Relaxed structures: IrRh2Pt

Films of IrRh2Pt were cut with (10-10) or (11-20) faces. Each has the bulk's composition, and bare surfaces. The in-plane lattice was held at the bulk's, and all atoms relaxed.

IrRh2Pt (R-3m), relaxed in PBEsol:
{"group": "R-3m", "cell": {"a": 2.705, "c": 26.547}, "sites": [["Ir", "3a", 0, 0, 0], ["Pt", "3b", 0, 0, 0.5], ["Rh", "6c", 0, 0, 0.2521]]}

The (10-10) surface of IrRh2Pt (R-3m), 7.8 Å film, relaxed in r2SCAN:
40
Lattice="26.6917 0 0 0 2.7187 0 0 0 20.0289" pbc="T T F"
Rh 15.754 1.359 6.551
Pt 22.413 1.359 6.56
Rh 2.201 1.359 6.708
Ir 8.96 1.359 6.656
Pt 4.431 0 7.332
Rh 11.055 0 7.323
Ir 17.812 0 7.358
Rh 24.619 0 7.396
Pt 13.331 1.359 7.79
Rh 6.67 1.359 8.012
Rh 19.977 1.359 7.972
Ir 0.03 1.359 8.111
Rh 15.56 0 8.781
Ir 8.857 0 8.867
Pt 22.254 0 8.86
Rh 2.204 0 8.97
Ir 17.787 1.359 9.611
Rh 11.09 1.359 9.651
Rh 24.541 1.359 9.691
Pt 4.483 1.359 9.753
Pt 13.311 0 10.275
Rh 19.945 0 10.337
Ir 0.007 0 10.418
Rh 6.704 0 10.378
Rh 15.59 1.359 11.059
Rh 2.234 1.359 11.248
Ir 8.937 1.359 11.162
Pt 22.232 1.359 11.169
Ir 17.764 0 11.918
Rh 11.125 0 12.017
Rh 24.509 0 12.057
Pt 4.463 0 12.238
Rh 19.867 1.359 12.633
Rh 6.739 1.359 12.706
Pt 13.363 1.359 12.697
Ir 26.674 1.359 12.671
Rh 15.594 0 13.321
Ir 8.835 0 13.373
Rh 2.041 0 13.478
Pt 22.073 0 13.468

The (10-10) surface of IrRh2Pt (R-3m), 7.8 Å film, relaxed in PBEsol:
40
Lattice="26.5471 0 0 0 2.7054 0 0 0 20.0289" pbc="T T F"
Rh 15.654 1.353 6.574
Pt 22.277 1.353 6.571
Rh 2.194 1.353 6.715
Ir 8.907 1.353 6.664
Pt 4.406 0 7.346
Rh 10.999 0 7.338
Ir 17.712 0 7.368
Rh 24.466 0 7.406
Pt 13.263 1.353 7.822
Rh 6.64 1.353 8.025
Rh 19.875 1.353 7.978
Ir 0.024 1.353 8.108
Rh 15.485 0 8.796
Ir 8.813 0 8.874
Pt 22.132 0 8.861
Rh 2.189 0 8.963
Rh 11.033 1.353 9.649
Ir 17.696 1.353 9.617
Pt 4.455 1.353 9.746
Rh 24.401 1.353 9.695
Pt 13.243 0 10.283
Rh 19.844 0 10.334
Ir 0.002 0 10.412
Rh 6.665 0 10.38
Rh 15.509 1.353 11.066
Rh 2.213 1.353 11.233
Ir 8.885 1.353 11.155
Pt 22.113 1.353 11.168
Ir 17.674 0 11.921
Rh 11.058 0 12.004
Rh 24.37 0 12.051
Pt 4.435 0 12.207
Rh 19.779 1.353 12.623
Rh 6.7 1.353 12.691
Pt 13.292 1.353 12.683
Ir 26.533 1.353 12.661
Rh 15.504 0 13.314
Ir 8.791 0 13.365
Rh 2.044 0 13.454
Pt 21.968 0 13.458

The (11-20) surface of IrRh2Pt (R-3m), 12.2 Å film, relaxed in r2SCAN:
36
Lattice="9.0346 0.0008 0 -0.8185 4.6372 0 0 0 23.8217" pbc="T T F"
Pt 4.517 0 6.535
Rh 1.95 1.187 6.593
Rh 6.266 3.451 6.593
Ir -0.409 2.319 6.664
Pt 4.108 2.319 7.734
Ir 0 0 7.827
Rh 6.609 1.138 7.811
Rh 1.607 3.5 7.811
Pt 4.517 0 9.208
Rh 1.998 1.153 9.197
Ir -0.409 2.319 9.215
Rh 6.218 3.485 9.197
Pt 4.108 2.319 10.542
Ir 0 0 10.58
Rh 6.627 1.172 10.574
Rh 1.589 3.466 10.574
Pt 4.517 0 11.911
Rh 2.002 1.161 11.911
Ir -0.409 2.319 11.911
Rh 6.214 3.477 11.911
Ir 0 0 13.242
Rh 6.627 1.172 13.247
Rh 1.589 3.466 13.247
Pt 4.108 2.319 13.28
Pt 4.517 0 14.614
Rh 1.998 1.153 14.625
Ir -0.409 2.319 14.607
Rh 6.218 3.485 14.625
Ir 0 0 15.995
Rh 6.609 1.138 16.011
Rh 1.607 3.5 16.011
Pt 4.108 2.319 16.088
Rh 1.95 1.187 17.228
Ir -0.409 2.319 17.157
Rh 6.266 3.451 17.228
Pt 4.517 0 17.286

The (11-20) surface of IrRh2Pt (R-3m), 12.2 Å film, relaxed in PBEsol:
36
Lattice="8.9858 0 0 -0.8145 4.6146 0 0 0 23.8217" pbc="T T F"
Pt 4.493 0 6.559
Rh 1.95 1.178 6.616
Rh 6.221 3.436 6.616
Ir -0.407 2.307 6.678
Ir 0 0 7.845
Rh 6.572 1.135 7.832
Pt 4.086 2.307 7.759
Rh 1.599 3.48 7.832
Pt 4.493 0 9.22
Rh 1.991 1.15 9.215
Ir -0.407 2.307 9.233
Rh 6.18 3.465 9.215
Pt 4.086 2.307 10.548
Ir 0 0 10.581
Rh 6.587 1.163 10.577
Rh 1.585 3.452 10.577
Pt 4.493 0 11.911
Rh 1.995 1.155 11.911
Ir -0.407 2.307 11.911
Rh 6.176 3.46 11.911
Ir 0 0 13.241
Rh 6.587 1.163 13.245
Rh 1.585 3.452 13.245
Pt 4.086 2.307 13.274
Pt 4.493 0 14.602
Rh 1.991 1.15 14.607
Ir -0.407 2.307 14.588
Rh 6.18 3.465 14.607
Ir 0 0 15.977
Rh 6.572 1.135 15.99
Rh 1.599 3.48 15.99
Pt 4.086 2.307 16.062
Ir -0.407 2.307 17.144
Rh 1.95 1.178 17.206
Rh 6.221 3.436 17.206
Pt 4.493 0 17.263
